Al3Ga3PN5 (P1)

Al3Ga3PN5 was derived from GaP (F-43m) by replacing 83.3% of the P by N in an ordered pattern, then replacing 50% of the Ga by Al in an ordered pattern.

The geometry is from PBEsol (VASP, 520 eV cutoff). Single-point runs followed with the hybrid HSE06@PBE (GPAW). Values from the machine-learned potential SevenNet-l3i5 follow a separate relaxation.

Computing times, on virtual CPUs of a shared server
Method | k-points | One run
PBEsol (VASP) | 6×5×6 | not given
r2SCAN (GPAW) | 6×5×6 | 8.2 min on 8 CPUs
HSE06@PBE (GPAW) | 3×3×3 | 2 min on 2 CPUs
SevenNet-l3i5 | n/a | 1 s on 1 CPU
One run is the wall time to compute the 12-atom cell from scratch, at fixed geometry with those k-points, plus any analysis of its bands, orbitals and charges, which differs between methods.

The formation energy's elemental references include orthorhombic P.

data_Al3Ga3PN5
_symmetry_space_group_name_H-M 'P1'
_symmetry_Int_Tables_number 1
_cell_length_a 5.614
_cell_length_b 5.627
_cell_length_c 5.64
_cell_angle_alpha 80.89
_cell_angle_beta 60.36
_cell_angle_gamma 71.02
loop_
_atom_site_label
_atom_site_fract_x
_atom_site_fract_y
_atom_site_fract_z
N1 0.8707 0.3819 0.9919
P1 0.3806 0.8751 0.9977
N2 0.2075 0.3797 0.3469
N3 0.71 0.8776 0.3372
N4 0.5434 0.371 0.6583
N5 0.0351 0.8684 0.6693
Ga1 0.9626 0.0115 0.999
Al1 0.5088 0.453 0.0002
Ga2 0.3257 0.0097 0.3794
Ga3 0.8333 0.505 0.3312
Al2 0.7084 0.014 0.6193
Al3 0.1639 0.5031 0.6697

Band gap (eV): PBEsol gives 1.64, HSE06@PBE gives 2.77
Formation energy (eV/atom): PBEsol gives −0.823, SevenNet-l3i5 gives −0.725
Volume per atom (Å³): PBEsol gives 12.20, SevenNet-l3i5 gives 12.36
Bulk modulus (GPa): SevenNet-l3i5 gives 148

In PBEsol the gap is nearly direct in this ordered cell; the valence edge is mainly N p and P p.

At 0 K, SevenNet-l3i5 finds no imaginary vibration at the zone centre. Its PBEsol energy of mixing from Ga6PN5 and Al6PN5 in the Cm structure is +4 meV/atom.